Relaxed structures: In2GaAlP4

In In2GaAlP4, every P atom was replaced by As or Sb. Each began in the structure of In2GaAlP4, and the atoms and the lattice relaxed within its symmetry.

In2GaAlP4 (I-4), relaxed in r2SCAN (our DFT code):
{"group": "I-4", "cell": {"a": 5.691, "c": 11.302}, "sites": [["Al", "2a", 0, 0, 0], ["Ga", "2c", 0, 0.5, 0.25], ["In", "2b", 0, 0, 0.5], ["In", "2d", 0, 0.5, 0.75], ["P", "8g", 0.2228, 0.2503, 0.1249]]}

In2GaAlP4 (I-4), relaxed in MS-B86bl (VASP):
{"group": "I-4", "cell": {"a": 5.721, "c": 11.363}, "sites": [["Al", "2a", 0, 0, 0], ["Ga", "2c", 0, 0.5, 0.25], ["In", "2b", 0, 0, 0.5], ["In", "2d", 0, 0.5, 0.75], ["P", "8g", 0.2232, 0.2501, 0.1248]]}

In2GaAlP4 (I-4), relaxed in LDA (CP2K):
{"group": "I-4", "cell": {"a": 5.632, "c": 11.194}, "sites": [["Al", "2a", 0, 0, 0], ["Ga", "2c", 0, 0.5, 0.25], ["In", "2b", 0, 0, 0.5], ["In", "2d", 0, 0.5, 0.75], ["P", "8g", 0.2232, 0.2503, 0.1249]]}

In2GaAlAs4 (I-4), relaxed in r2SCAN (our DFT code):
{"group": "I-4", "cell": {"a": 5.896, "c": 11.715}, "sites": [["Al", "2a", 0, 0, 0], ["As", "8g", 0.2242, 0.2501, 0.1248], ["Ga", "2c", 0, 0.5, 0.25], ["In", "2b", 0, 0, 0.5], ["In", "2d", 0, 0.5, 0.75]]}

In2GaAlAs4 (I-4), relaxed in MS-B86bl (VASP):
{"group": "I-4", "cell": {"a": 5.926, "c": 11.827}, "sites": [["Al", "2a", 0, 0, 0], ["As", "8g", 0.2251, 0.2501, 0.1248], ["Ga", "2c", 0, 0.5, 0.25], ["In", "2b", 0, 0, 0.5], ["In", "2d", 0, 0.5, 0.75]]}

In2GaAlAs4 (I-4), relaxed in LDA (CP2K):
{"group": "I-4", "cell": {"a": 5.839, "c": 11.616}, "sites": [["Al", "2a", 0, 0, 0], ["As", "8g", 0.2246, 0.2501, 0.1248], ["Ga", "2c", 0, 0.5, 0.25], ["In", "2b", 0, 0, 0.5], ["In", "2d", 0, 0.5, 0.75]]}

In2GaAlSb4 (I-4), relaxed in r2SCAN (our DFT code):
{"group": "I-4", "cell": {"a": 6.359, "c": 12.659}, "sites": [["Al", "2a", 0, 0, 0], ["Ga", "2c", 0, 0.5, 0.25], ["In", "2b", 0, 0, 0.5], ["In", "2d", 0, 0.5, 0.75], ["Sb", "8g", 0.2281, 0.2511, 0.1253]]}

In2GaAlSb4 (I-4), relaxed in MS-B86bl (VASP):
{"group": "I-4", "cell": {"a": 6.385, "c": 12.726}, "sites": [["Al", "2a", 0, 0, 0], ["Ga", "2c", 0, 0.5, 0.25], ["In", "2b", 0, 0, 0.5], ["In", "2d", 0, 0.5, 0.75], ["Sb", "8g", 0.2295, 0.2515, 0.1254]]}

In2GaAlSb4 (I-4), relaxed in LDA (CP2K):
{"group": "I-4", "cell": {"a": 6.273, "c": 12.495}, "sites": [["Al", "2a", 0, 0, 0], ["Ga", "2c", 0, 0.5, 0.25], ["In", "2b", 0, 0, 0.5], ["In", "2d", 0, 0.5, 0.75], ["Sb", "8g", 0.2285, 0.2511, 0.1253]]}

In2GaAlAs4 (I-4), held on the lattice of In2GaAlP4, relaxed in r2SCAN (our DFT code):
{"group": "I-4", "cell": {"a": 5.691, "c": 11.302}, "sites": [["Al", "2a", 0, 0, 0], ["As", "8g", 0.2231, 0.2502, 0.1249], ["Ga", "2c", 0, 0.5, 0.25], ["In", "2b", 0, 0, 0.5], ["In", "2d", 0, 0.5, 0.75]]}

In2GaAlAs4 (I-4), held on the lattice of In2GaAlP4, relaxed in PBEsol (our DFT code):
{"group": "I-4", "cell": {"a": 5.669, "c": 11.273}, "sites": [["Al", "2a", 0, 0, 0], ["As", "8g", 0.2237, 0.2505, 0.125], ["Ga", "2c", 0, 0.5, 0.25], ["In", "2b", 0, 0, 0.5], ["In", "2d", 0, 0.5, 0.75]]}

In2GaAlAs4 (I-4), held on the lattice of In2GaAlP4, relaxed in MS-B86bl (VASP):
{"group": "I-4", "cell": {"a": 5.721, "c": 11.363}, "sites": [["Al", "2a", 0, 0, 0], ["As", "8g", 0.2238, 0.2506, 0.125], ["Ga", "2c", 0, 0.5, 0.25], ["In", "2b", 0, 0, 0.5], ["In", "2d", 0, 0.5, 0.75]]}

In2GaAlAs4 (I-4), held on the lattice of In2GaAlP4, relaxed in LDA (CP2K):
{"group": "I-4", "cell": {"a": 5.632, "c": 11.194}, "sites": [["Al", "2a", 0, 0, 0], ["As", "8g", 0.2231, 0.2499, 0.1248], ["Ga", "2c", 0, 0.5, 0.25], ["In", "2b", 0, 0, 0.5], ["In", "2d", 0, 0.5, 0.75]]}
